Crystal record: Ag2In2SeTe3 (C2)

The starting structure is that of AgInTe2 (I-42d), with 1/4 of the Te replaced by Se in one ordered arrangement.

How was it computed?
We optimised the atoms and lattice with plane-wave PBEsol in GPAW, keeping the symmetry. We then ran the hybrid B3LYP (VASP) on the result. For comparison we relaxed it with the machine-learned potential PET-MAD-S 1.6+D3(BJ).

Computing times, on virtual CPUs of a shared server
Method | k-points | One run
PBEsol (GPAW) | 4×4×4 | 2.5 min on 2 CPUs
r2SCAN (GPAW) | 4×4×4 | 3.5 min on 4 CPUs
B3LYP (VASP) | 2×2×2 | not given
PET-MAD-S 1.6+D3(BJ) | n/a | under 1 s on 1 CPU
One run is the wall time to compute the 8-atom cell from scratch, at fixed geometry with those k-points, plus any analysis of its bands, orbitals and charges, which differs between methods.

Spin-orbit coupling is left out of the properties listed below, though the crystal holds Te.

Where are the atoms?
The crystal is monoclinic (C2). Its primitive cell in fractional coordinates:
a, b, c = 7.714, 7.714, 6.317 Å; α, β, γ = 114.64°, 114.64°, 48.53°
Se 0.3746 0.6254 0
Ag 0.255 0.9838 0.8794
Ag 0.0162 0.745 0.1206
In 0.7366 0.5076 0.3628
In 0.4924 0.2634 0.6372
Te 0.6237 0.8772 0.7614
Te 0.1228 0.3763 0.2386
Te 0.8787 0.1213 0.5

In has 1 Se at 2.63 and 3 Te at 2.79 to 2.80 Å; Ag has 1 Se at 2.62 and 3 Te at 2.73 to 2.75 Å.

What does the calculation predict?
Property | Method and value
Band gap (eV) | PBEsol gives 0.02, B3LYP gives 1.28
Formation energy (eV/atom) | PBEsol gives −0.255, PET-MAD-S 1.6+D3(BJ) gives −0.377
Volume per atom (Å³) | PBEsol gives 31.31, PET-MAD-S 1.6+D3(BJ) gives 31.81
Bulk modulus (GPa) | PET-MAD-S 1.6+D3(BJ) gives 44

The PBEsol gap is so narrow that the bands may be crossed or inverted.

What is known of its stability?
At 0 K, PET-MAD-S 1.6+D3(BJ) finds no imaginary vibration in a supercell of 64 atoms.